Relaxed structures: InAl4PSb4

Hydrostatic pressure was applied to InAl4PSb4. The atoms and the lattice relaxed at each pressure.

InAl4PSb4 (I-4), relaxed in HSE06 (VASP):
{"group": "I-4", "cell": {"a": 9.617, "c": 6.093}, "sites": [["Al", "8g", 0.0921, 0.6834, 0.477], ["In", "2a", 0, 0, 0], ["P", "2c", 0, 0.5, 0.25], ["Sb", "8g", 0.1065, 0.2135, 0.7365]]}

InAl4PSb4 (I-4), relaxed in PBEsol (GPAW):
{"group": "I-4", "cell": {"a": 9.586, "c": 6.075}, "sites": [["Al", "8g", 0.0923, 0.6837, 0.4768], ["In", "2a", 0, 0, 0], ["P", "2c", 0, 0.5, 0.25], ["Sb", "8g", 0.1062, 0.2133, 0.7367]]}

InAl4PSb4 (I-4), at 0.5 GPa, relaxed in HSE06 (VASP):
{"group": "I-4", "cell": {"a": 9.591, "c": 6.076}, "sites": [["Al", "8g", 0.0921, 0.6834, 0.4769], ["In", "2a", 0, 0, 0], ["P", "2c", 0, 0.5, 0.25], ["Sb", "8g", 0.1065, 0.2135, 0.7363]]}

InAl4PSb4 (I-4), at 0.5 GPa, relaxed in PBEsol (GPAW):
{"group": "I-4", "cell": {"a": 9.559, "c": 6.058}, "sites": [["Al", "8g", 0.0923, 0.6836, 0.4766], ["In", "2a", 0, 0, 0], ["P", "2c", 0, 0.5, 0.25], ["Sb", "8g", 0.1062, 0.2134, 0.7366]]}

InAl4PSb4 (I-4), at 0.5 GPa, relaxed in r2SCAN (VASP):
{"group": "I-4", "cell": {"a": 9.607, "c": 6.088}, "sites": [["Al", "8g", 0.092, 0.6832, 0.4766], ["In", "2a", 0, 0, 0], ["P", "2c", 0, 0.5, 0.25], ["Sb", "8g", 0.1066, 0.2137, 0.7362]]}

InAl4PSb4 (I-4), at 1 GPa, relaxed in HSE06 (VASP):
{"group": "I-4", "cell": {"a": 9.565, "c": 6.06}, "sites": [["Al", "8g", 0.0922, 0.6834, 0.4768], ["In", "2a", 0, 0, 0], ["P", "2c", 0, 0.5, 0.25], ["Sb", "8g", 0.1065, 0.2136, 0.7362]]}

InAl4PSb4 (I-4), at 1 GPa, relaxed in PBEsol (GPAW):
{"group": "I-4", "cell": {"a": 9.532, "c": 6.042}, "sites": [["Al", "8g", 0.0924, 0.6836, 0.4765], ["In", "2a", 0, 0, 0], ["P", "2c", 0, 0.5, 0.25], ["Sb", "8g", 0.1062, 0.2135, 0.7364]]}

InAl4PSb4 (I-4), at 1 GPa, relaxed in r2SCAN (VASP):
{"group": "I-4", "cell": {"a": 9.581, "c": 6.072}, "sites": [["Al", "8g", 0.092, 0.6832, 0.4764], ["In", "2a", 0, 0, 0], ["P", "2c", 0, 0.5, 0.25], ["Sb", "8g", 0.1066, 0.2137, 0.7361]]}

InAl4PSb4 (I-4), at 1.5 GPa, relaxed in HSE06 (VASP):
{"group": "I-4", "cell": {"a": 9.54, "c": 6.045}, "sites": [["Al", "8g", 0.0922, 0.6833, 0.4766], ["In", "2a", 0, 0, 0], ["P", "2c", 0, 0.5, 0.25], ["Sb", "8g", 0.1065, 0.2137, 0.736]]}

InAl4PSb4 (I-4), at 1.5 GPa, relaxed in PBEsol (GPAW):
{"group": "I-4", "cell": {"a": 9.507, "c": 6.026}, "sites": [["Al", "8g", 0.0925, 0.6836, 0.4764], ["In", "2a", 0, 0, 0], ["P", "2c", 0, 0.5, 0.25], ["Sb", "8g", 0.1061, 0.2136, 0.7363]]}

InAl4PSb4 (I-4), at 1.5 GPa, relaxed in r2SCAN (VASP):
{"group": "I-4", "cell": {"a": 9.557, "c": 6.056}, "sites": [["Al", "8g", 0.0921, 0.6832, 0.4763], ["In", "2a", 0, 0, 0], ["P", "2c", 0, 0.5, 0.25], ["Sb", "8g", 0.1066, 0.2138, 0.7359]]}
